ZnFeCr4S8 (F-43m)

This crystal was modelled from MnFeCr4S8 (F-43m; itself made from FeCr2S4 by substitution) by replacing Mn by Zn.

PBEsol: plane-wave DFT (VASP), gave the structure
MACE-MPA-0: machine-learned potential, relaxed for itself
r2SCAN: meta-GGA DFT (GPAW), at the PBEsol geometry

Computing times, on virtual CPUs of a shared server
Method | k-points | One run
PBEsol (VASP) | 5×5×5 | not given
r2SCAN (GPAW) | 5×5×5 | 14 min on 8 CPUs
HSE03 (VASP) | 3×3×3 | not given
MACE-MPA-0 | n/a | under 1 s on 1 CPU
One run is the wall time to compute the 14-atom cell from scratch, at fixed geometry with those k-points, plus any analysis of its bands, orbitals and charges, which differs between methods.

The density of states is a broadened average over interpolated bands, and can be 20% or more from the value at the Fermi level itself. The orbitals' densities at the program's own Fermi level add up to more than the PBEsol density of states. Two such values in three are over 10% too low, and some by half. The formation energy's elemental references include the S8 molecule. Bulk ZnFeCr4S8 was computed with parallel spins. At its relaxed geometry under PBEsol, one antiparallel start ends about 110 meV per magnetic atom lower, so the moment, gap and stability given are not the ground state's.

{"space_group": "F-43m (No. 216)", "abc_angstrom": [9.851, 9.851, 9.851], "angles": [90, 90, 90], "sites": [["S", "16e", 0.1169, 0.1169, 0.8831], ["S", "16e", 0.1351, 0.1351, 0.3649], ["Cr", "16e", 0.1249, 0.1249, 0.1249], ["Zn", "4b", 0, 0, 0.5], ["Fe", "4d", 0.25, 0.25, 0.75]]}

Formation energy (eV/atom): PBEsol gives −0.652, MACE-MPA-0 gives −0.641
Spin moment per atom (μB): PBEsol gives 1.11, r2SCAN gives 1.14
Volume per atom (Å³): PBEsol gives 17.07, MACE-MPA-0 gives 17.89
Bulk modulus (GPa): MACE-MPA-0 gives 68
Density of states within 0.4 eV of E_F (states/eV per atom): PBEsol gives 0.46, r2SCAN gives 0.21

It has no band gap in PBEsol, and the states at the Fermi level are mainly Fe d and Cr d.

At 0 K, MACE-MPA-0 finds no imaginary vibration at the zone centre.